Computed properties of InGa2Al3Sb6 (R3)

InGa2Al3Sb6 was built from InGa2Al3As6 (R3; itself made from AlAs by substitution) by replacing As by Sb.

Method
VASP relaxed the cell in r2SCAN, with PBE PAW potentials (Al, Ga_d, In_d, Sb), a 450 eV cutoff, Gaussian smearing of 0.02 eV. That geometry also served for the hybrid HSE06 (VASP). A copy was also relaxed with PBEsol (VASP).

Computing times, on virtual CPUs of a shared Intel Xeon server
Method | k-points | One run
r2SCAN (VASP) | 4×4×4 | 4.3 min on 2 CPUs
PBEsol (VASP) | 4×4×4 | 2.8 min on 1 CPU
mBJ (VASP) | 4×4×4 | 3.4 min on 2 CPUs
MS1 (VASP) | 4×4×4 | 3.9 min on 2 CPUs
HSE06 (VASP) | 2×2×2 | 81 s on 12 CPUs
One run is the wall time to compute the 12-atom cell from scratch, at fixed geometry with those k-points, plus any analysis of its bands, orbitals and charges, which differs between methods.

Spin-orbit coupling is left out of the properties listed below, though the crystal holds Sb.

Structure
The crystal is trigonal (R3). Its primitive cell in fractional coordinates:
a, b, c = 8.459, 8.459, 8.459 Å; α, β, γ = 53.41°, 53.41°, 53.41°
Al 0.0003 0.329 0.6706
Al 0.6706 0.0003 0.329
Al 0.329 0.6706 0.0003
Ga 0.1681 0.1681 0.1681
Ga 0.8305 0.8305 0.8305
Sb 0.8902 0.1922 0.546
Sb 0.3702 0.3702 0.3702
Sb 0.546 0.8902 0.1922
Sb 0.0445 0.0445 0.0445
Sb 0.1922 0.546 0.8902
Sb 0.7067 0.7067 0.7067
In 0.4997 0.4997 0.4997

Stability
At 0 K, PBEsol finds no imaginary vibration at the zone centre.

Properties
Method | Band gap (eV) | Formation energy (eV/atom) | Volume per atom (Å³) | Bulk modulus (GPa)
r2SCAN | 0.64 | −0.231 | 30.16 | 53
HSE06 | 0.95 | n/a | n/a | n/a
PBEsol | 0.29 | −0.095 | 29.84 | 51

In r2SCAN the gap is direct; the valence edge is mainly Sb p; the conduction edge is mainly Ga s and Sb s. The hybrid LC-ωPBE in the program VASP has no result, as it failed a test of convergence.